Relaxed structures from a DFT study of P on Sb's site in Sb2Se3 (Pnma)

They can include metastable forms and reference structures, such as a clean host or a free molecule. Learned potentials proposed many of the starting structures, and made any amorphous part.

A periodic cell (PSb23Se36, charge -1, atomic moments summing to 0.5 μB), relaxed in r2SCAN+rVV10:
60
Lattice="0 0 -11.609 0 -11.9659 0 -12.0115 0 0" pbc="T T T"
Sb -4.258 -8.934 -11.153
Sb -4.262 -4.946 -11.197
Sb -4.258 -0.955 -11.141
Se -10.522 -9.194 -11.008
Se -10.475 -5.025 -10.983
Se -10.525 -0.833 -11.008
P -11.805 -11.023 -10.368
Se -6.656 -8.956 -10.117
Se -6.653 -4.968 -10.144
Se -6.655 -0.971 -10.103
Sb -11.669 -7.058 -9.787
Sb -11.713 -3.011 -9.808
Se -3.478 -6.951 -9.367
Se -3.49 -2.966 -9.361
Se -3.467 -10.935 -9.348
Se -9.667 -10.993 -8.143
Se -9.526 -7.028 -8.118
Se -9.554 -2.999 -8.112
Sb -5.678 -10.916 -7.81
Sb -5.657 -6.928 -7.792
Sb -5.67 -2.934 -7.786
Se -0.702 -8.957 -7.251
Se -0.696 -4.985 -7.299
Se -0.718 -0.986 -7.266
Sb -10.253 -9.094 -6.397
Se -4.485 -8.92 -6.438
Se -4.479 -4.929 -6.44
Sb -10.279 -0.966 -6.394
Se -4.488 -0.943 -6.437
Sb -10.307 -5.019 -6.331
Sb -1.733 -10.937 -5.438
Sb -1.742 -6.977 -5.398
Sb -1.752 -2.942 -5.418
Se -7.543 -10.989 -5.185
Se -7.556 -6.993 -5.183
Se -7.561 -3.015 -5.187
Se -11.397 -10.966 -4.303
Se -11.413 -6.955 -4.259
Se -11.412 -3.018 -4.302
Sb -6.368 -8.996 -3.83
Sb -6.372 -4.999 -3.84
Sb -6.379 -1.015 -3.822
Se -2.509 -8.982 -3.532
Se -2.564 -4.96 -3.537
Se -2.518 -0.965 -3.543
Se -8.55 -8.964 -2.268
Se -8.552 -4.973 -2.257
Se -8.559 -0.989 -2.267
Sb -0.281 -8.87 -2.138
Sb -0.396 -4.97 -2.062
Sb -0.299 -1.037 -2.146
Se -5.357 -10.951 -1.534
Se -5.382 -6.963 -1.495
Se -5.385 -2.97 -1.489
Se -1.401 -10.996 -0.615
Se -1.511 -6.989 -0.639
Se -1.508 -2.948 -0.628
Sb -7.746 -10.962 -0.472
Sb -7.769 -2.998 -0.453
Sb -7.769 -6.968 -0.45

A periodic cell (PSb47Se72, charge -1, atomic moments summing to 0.5 μB), relaxed in r2SCAN+rVV10:
120
Lattice="0 11.9659 11.609 0 11.9659 -11.609 -12.0115 0 11.609" pbc="T T T"
Se -0.693 10.993 -7.299
Se -0.665 14.963 -7.242
Sb -1.718 9.026 -5.45
Sb -1.753 12.945 -5.377
Sb -6.313 10.947 -3.816
Se -2.504 6.984 -3.572
Se -2.523 10.954 -3.564
Se -2.541 14.96 -3.556
Se -8.504 10.968 -2.279
Sb -0.39 2.932 -1.957
Sb -0.376 6.954 -1.99
Sb -0.37 10.955 -1.988
Sb -0.38 14.931 -1.998
Sb -0.383 18.924 -1.992
Se -5.374 8.966 -1.511
Se -5.372 12.97 -1.494
Se -5.363 16.95 -1.489
Se -1.511 4.977 -0.593
Se -1.532 8.962 -0.611
Se -1.547 12.945 -0.625
Se -1.546 16.939 -0.617
Se -1.552 20.942 -0.604
Sb -7.824 9.024 -0.45
Sb -7.754 12.967 -0.439
Sb -4.287 6.991 0.425
Sb -4.282 10.953 0.409
Se -10.387 10.732 0.458
Sb -4.249 14.958 0.452
Sb -4.259 18.946 0.45
Se -6.655 6.97 1.5
Se -6.663 10.958 1.476
Se -6.641 14.944 1.486
P -11.257 13.227 2.006
Se -3.493 8.979 2.237
Se -3.481 12.948 2.241
Se -3.472 4.984 2.252
Se -3.477 16.946 2.26
Se -3.478 20.933 2.255
Se -9.505 8.977 3.538
Se -9.517 13.027 3.483
Se -9.482 16.952 3.612
Sb -5.645 5.01 3.802
Sb -5.654 8.983 3.816
Sb -5.642 12.961 3.813
Sb -5.644 16.951 3.839
Sb -5.644 20.943 3.826
Se -0.622 6.982 4.319
Se -0.632 10.964 4.334
Se -0.634 14.929 4.327
Se -0.655 18.926 4.332
Se -4.478 3.004 5.178
Se -4.467 7 5.173
Se -4.469 10.973 5.179
Se -4.463 14.946 5.178
Se -4.46 18.943 5.181
Se -4.459 22.941 5.161
Sb -10.267 6.969 5.344
Sb -10.313 10.947 5.307
Sb -10.297 14.977 5.421
Sb -10.268 18.977 5.399
Sb -1.741 4.925 6.201
Sb -1.731 16.976 6.239
Sb -1.766 8.989 6.338
Sb -1.748 12.927 6.313
Se -7.527 0.974 6.437
Se -7.55 4.983 6.434
Se -7.549 8.961 6.431
Se -7.566 12.937 6.417
Se -7.532 16.926 6.436
Se -7.515 20.931 6.438
Se -11.355 8.999 7.246
Se -11.362 4.981 7.294
Se -11.394 12.954 7.317
Se -11.391 16.959 7.327
Sb -6.374 2.979 7.777
Sb -6.363 6.97 7.794
Sb -6.364 10.953 7.774
Sb -6.374 14.925 7.782
Sb -6.367 18.93 7.83
Se -2.544 6.984 8.073
Se -2.511 10.96 8.113
Se -2.526 14.942 8.08
Se -8.538 2.991 9.369
Se -8.533 6.983 9.364
Se -8.526 10.965 9.361
Se -8.537 14.939 9.36
Se -8.561 18.936 9.35
Sb -0.271 10.958 9.768
Se -5.359 8.976 10.118
Se -5.356 12.952 10.126
Se -5.381 16.947 10.107
Se -1.482 12.944 11.07
Sb -7.74 4.989 11.174
Sb -7.741 8.975 11.165
Sb -7.74 12.958 11.171
Sb -7.762 16.957 11.166
Sb -4.244 10.983 12.059
Sb -4.242 14.951 12.066
Se -10.462 10.959 12.248
Se -10.469 14.924 12.248
Se -10.477 18.863 12.231
Se -10.44 2.948 12.342
Se -10.458 6.975 12.278
Se -6.643 6.977 13.108
Se -6.632 10.967 13.11
Se -6.632 14.954 13.107
Sb -11.635 20.938 13.461
Sb -11.641 8.985 13.615
Sb -11.639 12.95 13.633
Sb -11.66 16.905 13.594
Sb -11.645 5.025 13.659
Se -3.456 12.971 13.867
Se -9.475 8.977 15.191
Se -9.472 12.949 15.182
Se -9.49 16.936 15.166
Sb -5.638 12.978 15.404
Sb -10.27 10.972 16.999
Sb -10.276 14.952 16.996
Se -11.364 8.971 18.934
Se -11.357 12.964 18.929

A periodic cell (PSb47Se72), relaxed in r2SCAN+rVV10:
120
Lattice="0 11.9659 11.609 0 11.9659 -11.609 -12.0115 0 11.609" pbc="T T T"
Se -0.668 10.997 -7.248
Se -0.669 14.931 -7.248
Sb -1.744 9.023 -5.392
Sb -1.779 12.965 -5.31
Sb -6.402 10.969 -3.8
Se -2.529 6.97 -3.546
Se -2.551 10.95 -3.53
Se -2.551 14.977 -3.528
Se -8.565 10.967 -2.223
Sb -0.412 2.939 -1.977
Sb -0.379 6.936 -1.962
Sb -0.369 10.954 -1.966
Sb -0.367 14.967 -1.968
Sb -0.379 18.982 -1.96
Se -5.392 8.973 -1.475
Se -5.365 12.963 -1.497
Se -5.391 16.953 -1.474
Se -1.536 4.938 -0.593
Se -1.548 8.944 -0.613
Se -1.546 12.963 -0.624
Se -1.548 16.98 -0.612
Se -1.535 20.985 -0.591
Sb -7.769 8.965 -0.415
Sb -7.753 12.96 -0.431
Sb -4.273 10.972 0.446
Sb -4.274 14.962 0.446
Sb -4.28 6.98 0.451
Sb -4.28 18.957 0.451
Se -10.486 11.19 0.726
Se -6.662 6.976 1.506
Se -6.648 10.97 1.512
Se -6.648 14.957 1.511
P -11.248 12.966 2.024
Se -3.497 4.983 2.262
Se -3.493 8.97 2.256
Se -3.487 12.965 2.255
Se -3.493 16.96 2.256
Se -3.496 20.948 2.264
Se -9.505 12.966 3.548
Se -9.485 9.023 3.578
Se -9.488 16.908 3.577
Sb -5.661 4.99 3.839
Sb -5.657 8.977 3.825
Sb -5.657 12.968 3.817
Sb -5.657 16.958 3.826
Sb -5.662 20.945 3.838
Se -0.637 6.944 4.273
Se -0.651 10.962 4.285
Se -0.65 14.964 4.286
Se -0.636 18.982 4.272
Se -4.49 2.99 5.197
Se -4.484 6.982 5.197
Se -4.488 10.97 5.187
Se -4.487 14.959 5.188
Se -4.484 18.948 5.196
Se -4.491 22.939 5.197
Sb -10.276 6.971 5.357
Sb -10.309 10.953 5.426
Sb -10.311 14.978 5.425
Sb -10.275 18.957 5.359
Sb -1.747 4.94 6.22
Sb -1.737 12.964 6.191
Sb -1.766 8.958 6.266
Sb -1.765 16.968 6.267
Se -7.574 0.997 6.447
Se -7.565 4.986 6.445
Se -7.562 8.967 6.444
Se -7.577 12.962 6.432
Se -7.561 16.954 6.443
Se -7.567 20.937 6.444
Se -11.374 4.997 7.268
Se -11.379 8.97 7.3
Se -11.38 16.958 7.302
Se -11.407 12.966 7.353
Sb -6.397 2.983 7.808
Sb -6.385 6.975 7.812
Sb -6.4 10.965 7.801
Sb -6.394 14.952 7.799
Sb -6.385 18.941 7.81
Se -2.542 10.966 8.031
Se -2.54 14.961 8.031
Se -2.531 6.991 8.064
Se -8.562 2.989 9.386
Se -8.552 6.973 9.384
Se -8.56 10.968 9.374
Se -8.556 14.952 9.373
Se -8.552 18.949 9.383
Sb -0.415 11.014 9.632
Se -5.396 8.979 10.123
Se -5.393 12.963 10.13
Se -5.394 16.948 10.121
Se -1.605 12.962 10.981
Sb -7.768 4.986 11.194
Sb -7.774 8.973 11.187
Sb -7.773 12.959 11.19
Sb -7.772 16.943 11.183
Sb -4.282 10.985 12.067
Sb -4.284 14.951 12.064
Se -10.499 10.953 12.237
Se -10.499 14.977 12.236
Se -10.487 2.774 12.336
Se -10.512 6.9 12.274
Se -10.511 19.032 12.274
Se -6.662 6.985 13.117
Se -6.666 10.971 13.121
Se -6.667 14.956 13.119
Sb -11.669 8.939 13.592
Sb -11.664 12.968 13.599
Sb -11.667 16.997 13.593
Sb -11.682 4.901 13.689
Sb -11.678 21.035 13.69
Se -3.48 12.966 13.873
Se -9.483 12.963 15.146
Se -9.49 8.967 15.154
Se -9.488 16.958 15.153
Sb -5.653 12.966 15.417
Sb -10.282 10.968 16.954
Sb -10.28 14.957 16.954
Se -11.375 8.966 18.878
Se -11.383 12.963 18.884

A periodic cell (PSb47Se72, charge +2), relaxed in r2SCAN+rVV10:
120
Lattice="0 11.9659 11.609 0 11.9659 -11.609 -12.0115 0 11.609" pbc="T T T"
Se -0.735 14.941 -7.328
Se -0.725 10.927 -7.223
Sb -1.798 9.043 -5.368
Sb -1.807 12.918 -5.38
Sb -6.419 10.977 -3.81
Se -2.534 14.973 -3.565
Se -2.537 7.054 -3.506
Se -2.562 10.991 -3.532
Sb -0.312 3.244 -2.414
Se -8.58 10.95 -2.228
Sb -0.38 11.013 -1.97
Sb -0.367 14.965 -1.965
Sb -0.359 18.902 -1.968
Sb -0.378 7.061 -1.872
Se -5.374 8.969 -1.502
Se -5.435 12.964 -1.491
Se -5.443 16.946 -1.457
Se -1.47 5.011 -0.674
Se -1.585 9.074 -0.579
Se -1.581 13.007 -0.637
Se -1.57 16.932 -0.61
Se -1.456 20.921 -0.605
Sb -7.736 8.937 -0.419
Sb -7.801 12.932 -0.431
Sb -4.268 6.983 0.417
Sb -4.307 18.931 0.431
Sb -4.299 10.956 0.458
Sb -4.317 14.95 0.478
Se -10.435 10.785 0.768
Se -6.644 6.973 1.489
Se -6.682 10.96 1.501
Se -6.686 14.937 1.55
P -11.347 12.445 2.129
Se -3.474 4.996 2.248
Se -3.488 20.933 2.247
Se -3.496 8.983 2.255
Se -3.497 12.955 2.262
Se -3.502 16.949 2.255
Se -9.54 12.966 3.373
Se -9.527 16.922 3.481
Se -9.548 8.927 3.577
Sb -5.646 8.977 3.843
Sb -5.664 12.95 3.829
Sb -5.678 16.947 3.813
Sb -5.656 20.953 3.825
Sb -5.64 5.006 3.852
Se -0.637 6.995 4.16
Se -0.666 10.995 4.343
Se -0.685 14.978 4.366
Se -0.69 18.911 4.379
Se -4.494 3.007 5.21
Se -4.468 6.994 5.207
Se -4.47 10.962 5.215
Se -4.503 14.952 5.179
Se -4.488 18.936 5.183
Se -4.5 22.938 5.202
Sb -10.242 7.011 5.281
Sb -10.368 14.967 5.329
Sb -10.252 18.984 5.318
Sb -10.391 10.907 5.507
Sb -1.777 4.864 6.2
Sb -1.73 13.025 6.176
Sb -1.847 17.106 6.255
Se -7.59 1.001 6.435
Se -7.588 4.997 6.435
Se -7.586 8.962 6.44
Se -7.612 12.958 6.404
Se -7.598 16.961 6.399
Se -7.575 20.926 6.431
Sb -1.833 9.038 6.482
Se -11.36 16.939 7.185
Se -11.378 8.996 7.281
Se -11.413 12.976 7.27
Se -11.462 5.047 7.355
Sb -6.425 14.944 7.75
Sb -6.454 2.987 7.816
Sb -6.41 6.976 7.808
Sb -6.406 10.974 7.775
Sb -6.392 18.931 7.78
Se -2.608 14.952 8.044
Se -2.54 6.966 8.109
Se -2.47 11.026 8.208
Se -8.621 3.004 9.402
Se -8.577 6.985 9.399
Se -8.558 10.983 9.363
Se -8.566 14.956 9.356
Se -8.548 18.925 9.369
Sb -0.198 10.927 9.629
Se -5.388 8.987 10.123
Se -5.355 12.974 10.069
Se -5.354 16.945 10.116
Sb -7.723 12.975 11.14
Se -1.22 13.024 11.083
Sb -7.811 5.012 11.205
Sb -7.764 8.991 11.181
Sb -7.736 16.939 11.16
Se -11.288 2.042 12.049
Sb -4.243 10.966 12.083
Sb -4.242 14.974 12.054
Se -10.474 11.074 12.223
Se -10.495 14.957 12.226
Se -10.483 18.884 12.244
Se -10.592 7.069 12.313
Se -6.678 6.995 13.114
Se -6.621 10.982 13.116
Se -6.611 14.96 13.11
Sb -11.696 9.124 13.577
Sb -11.712 12.996 13.603
Sb -11.702 16.912 13.557
Sb -11.748 20.791 13.588
Sb -11.848 5.237 13.88
Se -3.433 12.969 13.874
Se -9.493 9.046 15.139
Se -9.518 16.929 15.141
Se -9.509 13.007 15.156
Sb -5.618 12.981 15.385
Sb -10.271 10.998 16.934
Sb -10.267 14.96 16.945
Se -11.362 8.919 18.879
Se -11.397 12.977 18.941

A periodic cell (PSb47Se72, charge -2), relaxed in r2SCAN+rVV10:
120
Lattice="0 11.9659 11.609 0 11.9659 -11.609 -12.0115 0 11.609" pbc="T T T"
Se -0.678 11.003 -7.233
Se -0.651 14.945 -7.152
Sb -1.711 9.075 -5.387
Sb -1.717 12.977 -5.379
Sb -6.304 10.949 -3.847
Se -2.528 6.953 -3.549
Se -2.562 10.952 -3.528
Se -2.578 14.951 -3.519
Sb -0.249 3.027 -2.394
Se -8.491 10.969 -2.305
Sb -0.351 11.021 -2.082
Sb -0.357 18.863 -2.088
Sb -0.278 7.083 -2.028
Sb -0.403 14.94 -2.032
Se -5.373 8.992 -1.507
Se -5.344 12.976 -1.53
Se -5.376 16.942 -1.506
Se -1.586 4.936 -0.816
Se -1.539 8.969 -0.643
Se -1.538 12.948 -0.602
Se -1.545 16.944 -0.601
Se -1.527 20.953 -0.642
Sb -7.72 12.972 -0.478
Sb -7.818 9.05 -0.449
Sb -4.286 7.047 0.398
Se -10.415 10.804 0.422
Sb -4.27 10.988 0.41
Sb -4.282 18.919 0.413
Sb -4.253 14.955 0.479
P -0.33 1.726 1.215
Sb -0.294 4.378 1.463
Se -6.646 6.994 1.503
Se -6.671 10.99 1.452
Se -6.671 14.949 1.476
Se -3.48 5.009 2.222
Se -3.494 9.006 2.228
Se -3.493 20.911 2.23
Se -3.53 12.96 2.265
Se -3.532 16.949 2.265
Se -9.564 12.979 3.448
Se -9.572 16.898 3.448
Se -9.497 9.056 3.477
Sb -5.659 5.003 3.818
Sb -5.657 8.986 3.816
Sb -5.66 20.938 3.819
Sb -5.721 12.967 3.864
Sb -5.72 16.951 3.865
Se -0.642 10.918 4.332
Se -0.626 14.949 4.264
Se -0.649 18.987 4.31
Se -0.69 6.956 4.383
Se -4.459 2.993 5.145
Se -4.444 7.006 5.147
Sb -10.12 14.925 5.147
Se -4.452 22.919 5.139
Sb -10.236 7.102 5.234
Se -4.471 10.982 5.177
Sb -10.222 11.107 5.214
Se -4.492 14.957 5.176
Sb -10.244 18.781 5.228
Se -4.475 18.929 5.172
Sb -1.707 4.91 6.207
Sb -1.747 12.848 6.226
Sb -1.753 17.066 6.193
Sb -1.721 8.881 6.292
Se -7.504 0.985 6.407
Se -7.506 4.999 6.396
Se -7.516 8.978 6.431
Se -7.506 20.933 6.421
Se -7.506 12.956 6.462
Se -7.512 16.951 6.457
Se -11.377 4.997 7.267
Se -11.384 8.977 7.365
Se -11.407 12.944 7.407
Se -11.405 16.961 7.401
Sb -6.328 2.986 7.748
Sb -6.317 6.991 7.773
Sb -6.32 10.959 7.819
Sb -6.342 14.951 7.824
Sb -6.336 18.941 7.831
Se -2.534 14.95 7.97
Se -2.572 6.984 8.094
Se -2.507 11.022 8.118
Se -8.511 2.995 9.293
Se -8.504 6.98 9.318
Se -8.528 10.97 9.342
Se -8.543 18.943 9.339
Se -8.53 14.958 9.365
Sb -0.213 10.866 9.642
Se -5.384 8.955 10.111
Se -5.368 12.952 10.106
Se -5.375 16.967 10.112
Se -1.498 13.108 10.899
Sb -7.754 4.996 11.143
Sb -7.809 8.925 11.168
Sb -7.752 12.941 11.154
Sb -7.758 16.987 11.159
Sb -4.268 10.919 12.037
Se -10.471 2.821 12.072
Se -10.461 7.069 12.089
Sb -4.264 14.956 12.078
Se -10.444 11.001 12.221
Se -10.455 18.892 12.218
Se -10.463 14.944 12.272
Se -6.679 6.959 13.067
Se -6.643 10.955 13.109
Se -6.646 14.961 13.129
Sb -11.68 20.99 13.329
Sb -11.666 8.917 13.362
Sb -11.672 12.95 13.583
Sb -11.68 16.942 13.563
Se -3.467 12.947 13.837
Se -9.496 8.885 15.102
Se -9.483 16.995 15.142
Se -9.475 12.912 15.152
Sb -5.648 12.967 15.385
Sb -10.238 10.838 16.867
Sb -10.273 14.948 16.917
Se -11.367 12.973 18.896
Se -11.371 8.969 19.004

A periodic cell (PSb23Se36), relaxed in r2SCAN+rVV10:
60
Lattice="0 0 -11.609 0 -11.9659 0 -12.0115 0 0" pbc="T T T"
Sb -4.284 -8.965 -11.174
Sb -4.302 -4.969 -11.164
Sb -4.295 -0.97 -11.184
Se -10.482 -4.994 -10.989
Se -10.506 -0.992 -10.991
Se -10.57 -9.14 -10.804
Se -6.662 -8.969 -10.116
Se -6.673 -4.975 -10.098
Se -6.673 -1.002 -10.118
Sb -11.654 -2.926 -9.693
Sb -11.684 -6.972 -9.565
Se -3.464 -10.955 -9.379
Se -3.48 -6.971 -9.372
Se -3.456 -2.978 -9.377
P -11.411 -10.691 -9.294
Se -9.486 -10.995 -8.1
Se -9.47 -6.958 -8.077
Se -9.516 -2.968 -8.07
Sb -5.617 -10.925 -7.799
Sb -5.636 -6.939 -7.782
Sb -5.612 -2.955 -7.801
Se -0.473 -9.124 -7.537
Se -0.631 -5.005 -7.312
Se -0.651 -0.964 -7.248
Se -4.469 -8.941 -6.42
Se -4.465 -4.954 -6.421
Se -4.462 -0.95 -6.426
Sb -10.25 -4.968 -6.278
Sb -10.209 -8.937 -6.229
Sb -10.278 -1.038 -6.202
Sb -1.708 -2.89 -5.411
Sb -1.727 -10.995 -5.295
Sb -1.758 -6.882 -5.328
Se -7.569 -11.001 -5.192
Se -7.564 -7.013 -5.184
Se -7.541 -3.013 -5.19
Se -11.342 -7.036 -4.402
Se -11.337 -3.006 -4.358
Se -11.335 -10.926 -4.304
Sb -6.427 -9.002 -3.824
Sb -6.408 -4.999 -3.786
Sb -6.384 -1.026 -3.812
Se -2.469 -4.998 -3.565
Se -2.44 -0.982 -3.555
Se -2.525 -8.926 -3.528
Se -8.585 -4.988 -2.252
Se -8.564 -0.991 -2.257
Se -8.599 -8.971 -2.228
Sb -0.415 -8.987 -1.951
Sb -0.298 -4.971 -1.924
Sb -0.233 -0.921 -1.813
Se -5.4 -10.967 -1.489
Se -5.409 -6.969 -1.496
Se -5.414 -2.988 -1.519
Se -1.543 -2.97 -0.677
Se -1.574 -10.957 -0.603
Se -1.517 -6.925 -0.585
Sb -7.786 -10.961 -0.428
Sb -7.782 -6.962 -0.428
Sb -7.813 -2.954 -0.439

A periodic cell (PSb23Se36), relaxed in r2SCAN+rVV10:
60
Lattice="0 0 -11.609 0 -11.9659 0 -12.0115 0 0" pbc="T T T"
Sb -4.248 -4.955 -11.194
Sb -4.246 -8.942 -11.141
Sb -4.251 -0.963 -11.138
Se -10.551 -9.258 -10.977
Se -10.546 -0.836 -10.994
Se -10.553 -5.032 -10.943
P -11.882 -11.024 -10.349
Se -6.635 -8.966 -10.097
Se -6.629 -4.97 -10.126
Se -6.636 -0.971 -10.083
Sb -11.787 -7.065 -9.706
Sb -11.789 -2.974 -9.703
Se -3.463 -6.96 -9.354
Se -3.463 -2.976 -9.36
Se -3.439 -10.939 -9.338
Se -9.537 -7.034 -8.182
Se -9.546 -2.965 -8.17
Se -9.658 -10.981 -8.128
Sb -5.652 -10.93 -7.82
Sb -5.638 -6.943 -7.772
Sb -5.641 -2.948 -7.776
Se -0.691 -4.989 -7.405
Se -0.7 -8.936 -7.258
Se -0.706 -0.999 -7.281
Sb -10.286 -4.998 -6.46
Sb -10.247 -9.076 -6.398
Se -4.484 -8.927 -6.411
Se -4.472 -4.94 -6.419
Se -4.481 -0.953 -6.419
Sb -10.27 -0.925 -6.38
Sb -1.733 -10.934 -5.457
Sb -1.755 -6.995 -5.36
Sb -1.759 -2.918 -5.408
Se -7.554 -10.991 -5.187
Se -7.583 -6.991 -5.189
Se -7.576 -3.021 -5.2
Se -11.375 -10.966 -4.362
Se -11.412 -6.932 -4.256
Se -11.416 -3.023 -4.304
Sb -6.39 -5.002 -3.858
Sb -6.395 -8.991 -3.832
Sb -6.396 -1.012 -3.833
Se -2.508 -0.954 -3.569
Se -2.503 -8.993 -3.545
Se -2.572 -4.958 -3.533
Se -8.556 -8.964 -2.241
Se -8.556 -4.976 -2.234
Sb -0.277 -1.062 -2.165
Se -8.557 -1 -2.249
Sb -0.258 -8.865 -2.146
Sb -0.374 -4.954 -2.106
Se -5.343 -10.958 -1.534
Se -5.374 -6.967 -1.48
Se -5.374 -2.974 -1.469
Se -1.489 -6.991 -0.662
Se -1.503 -2.908 -0.656
Se -1.392 -10.955 -0.645
Sb -7.717 -10.974 -0.464
Sb -7.747 -6.963 -0.434
Sb -7.755 -3.013 -0.439

A periodic cell (PSb47Se72, charge +2), relaxed in r2SCAN+rVV10:
120
Lattice="0 11.9659 11.609 0 11.9659 -11.609 -12.0115 0 11.609" pbc="T T T"
P -0.007 12.425 -10.28
Se -0.783 10.992 -7.276
Se -0.701 14.985 -7.248
Sb -1.798 9.084 -5.411
Sb -1.825 12.956 -5.346
Sb -6.413 10.976 -3.808
Se -2.476 7.086 -3.475
Se -2.562 10.986 -3.527
Se -2.557 14.981 -3.534
Sb -0.181 3.163 -2.301
Se -8.575 10.95 -2.244
Sb -0.379 11.023 -1.956
Sb -0.364 14.974 -1.982
Sb -0.401 18.907 -2
Sb -0.327 7.04 -1.819
Se -5.375 8.982 -1.492
Se -5.376 12.964 -1.511
Se -5.442 16.954 -1.46
Se -1.369 4.97 -0.614
Se -1.573 9.06 -0.56
Se -1.569 12.994 -0.624
Se -1.572 16.936 -0.613
Se -1.542 20.924 -0.621
Sb -7.749 8.939 -0.452
Sb -7.739 12.941 -0.436
Sb -4.267 6.99 0.433
Sb -4.308 18.964 0.437
Sb -4.291 10.977 0.476
Sb -4.296 14.969 0.453
Se -10.522 10.824 0.646
Se -10.497 14.159 1.416
Se -6.648 6.975 1.484
Se -6.667 10.971 1.534
Se -6.664 14.946 1.523
Se -3.502 16.963 2.248
Se -3.472 4.997 2.253
Se -3.499 8.976 2.266
Se -3.484 12.977 2.265
Se -3.502 20.943 2.258
Se -9.456 13.269 3.364
Se -9.588 8.954 3.54
Se -9.505 17 3.57
Sb -5.641 5.013 3.844
Sb -5.666 8.984 3.828
Sb -5.661 12.975 3.815
Sb -5.644 16.954 3.845
Sb -5.668 20.948 3.836
Se -0.65 7.005 4.216
Se -0.681 11.012 4.356
Se -0.682 15 4.377
Se -0.704 18.902 4.385
Se -4.509 3.009 5.222
Sb -10.246 7.001 5.25
Se -4.492 6.998 5.211
Se -4.498 10.966 5.203
Se -4.478 14.96 5.208
Se -4.471 18.946 5.204
Se -4.508 22.944 5.196
Sb -10.468 10.903 5.444
Sb -10.32 14.999 5.382
Sb -10.263 19.016 5.355
Sb -1.793 4.911 6.249
Sb -1.738 13.047 6.188
Sb -1.793 17.101 6.348
Se -7.596 1.001 6.439
Se -7.6 5.003 6.441
Se -7.619 8.965 6.432
Sb -1.867 9.043 6.407
Se -7.642 12.968 6.386
Se -7.582 16.977 6.425
Se -7.568 20.926 6.432
Se -11.352 9.051 7.207
Se -11.425 12.977 7.286
Se -11.414 16.998 7.305
Se -11.401 5.027 7.411
Sb -6.455 2.995 7.799
Sb -6.431 6.989 7.817
Sb -6.457 10.977 7.768
Sb -6.433 14.944 7.751
Sb -6.367 18.944 7.791
Se -2.59 6.992 8.1
Se -2.549 11.018 8.13
Se -2.502 14.924 8.159
Se -8.618 2.997 9.424
Se -8.598 6.986 9.406
Se -8.591 10.983 9.374
Se -8.571 14.957 9.36
Se -8.547 18.947 9.362
Sb -0.291 10.847 9.521
Se -5.414 8.996 10.124
Se -5.373 12.973 10.097
Se -5.37 16.946 10.098
Se -1.279 12.903 11.056
Sb -7.807 5.015 11.211
Sb -7.784 8.984 11.197
Sb -7.749 12.968 11.156
Sb -7.743 16.941 11.16
Sb -4.255 14.969 12.043
Sb -4.279 10.974 12.069
Se -10.484 11.065 12.245
Se -10.496 14.966 12.23
Se -10.509 18.916 12.244
Se -10.583 7.05 12.361
Se -6.684 6.996 13.118
Se -6.655 10.983 13.131
Se -6.628 14.967 13.097
Sb -11.716 16.925 13.548
Sb -11.713 9.104 13.582
Sb -11.722 13.01 13.598
Sb -11.794 20.831 13.556
Se -3.48 12.981 13.864
Sb -11.837 5.193 13.963
Se -9.522 16.931 15.127
Se -9.508 9.044 15.164
Se -9.52 13.003 15.161
Sb -5.649 12.985 15.405
Sb -10.279 11.007 16.945
Sb -10.268 14.965 16.949
Se -11.419 8.96 18.904
Se -11.401 12.976 18.945

A periodic cell (PSb23Se36, charge +2), relaxed in r2SCAN+rVV10:
60
Lattice="0 0 -11.609 0 -11.9659 0 -12.0115 0 0" pbc="T T T"
Sb -4.221 -8.966 -11.214
Sb -4.214 -0.991 -11.204
Sb -4.197 -4.997 -11.09
Se -10.549 -5.007 -10.914
Se -10.485 -0.793 -10.853
Se -10.461 -9.323 -10.701
P -11.927 -11.037 -10.387
Se -6.644 -4.987 -10.196
Se -6.579 -8.992 -10.098
Se -6.571 -0.988 -10.088
Sb -11.763 -2.944 -9.656
Sb -11.753 -7.09 -9.586
Se -3.303 -10.97 -9.453
Se -3.465 -6.975 -9.344
Se -3.449 -3.013 -9.348
Se -9.505 -7.026 -8.099
Se -9.516 -2.934 -8.114
Sb -5.524 -10.957 -8.018
Sb -5.643 -6.972 -7.722
Sb -5.634 -2.971 -7.749
Se -0.659 -4.979 -7.375
Se -8.581 -10.867 -7.319
Se -0.61 -8.982 -7.268
Se -0.633 -0.9 -7.291
Sb -10.231 -4.958 -6.467
Se -4.51 -8.971 -6.42
Se -4.465 -4.971 -6.385
Se -4.525 -0.972 -6.424
Sb -10.334 -1.107 -6.152
Sb -10.298 -8.827 -6.102
Sb -1.757 -10.912 -5.462
Sb -1.764 -6.919 -5.393
Sb -1.783 -2.911 -5.404
Se -7.576 -7.003 -5.186
Se -7.554 -3.067 -5.173
Se -7.908 -11.015 -5.03
Se -11.384 -2.996 -4.353
Se -11.426 -10.938 -4.3
Se -11.39 -6.887 -4.299
Sb -6.409 -8.928 -3.786
Sb -6.363 -5.038 -3.82
Sb -6.378 -1.158 -3.757
Se -2.462 -4.923 -3.564
Se -2.482 -0.961 -3.56
Se -2.491 -8.937 -3.55
Se -8.575 -9 -2.225
Sb -0.245 -8.842 -2.206
Se -8.562 -5.007 -2.227
Se -8.562 -0.989 -2.242
Sb -0.236 -1.032 -2.175
Sb -0.332 -4.94 -1.9
Se -5.408 -7.028 -1.566
Se -5.4 -2.971 -1.601
Se -5.311 -10.976 -1.522
Se -1.363 -10.933 -0.699
Se -1.478 -6.965 -0.636
Se -1.472 -2.893 -0.619
Sb -7.746 -3.053 -0.455
Sb -7.688 -10.989 -0.434
Sb -7.766 -6.982 -0.448
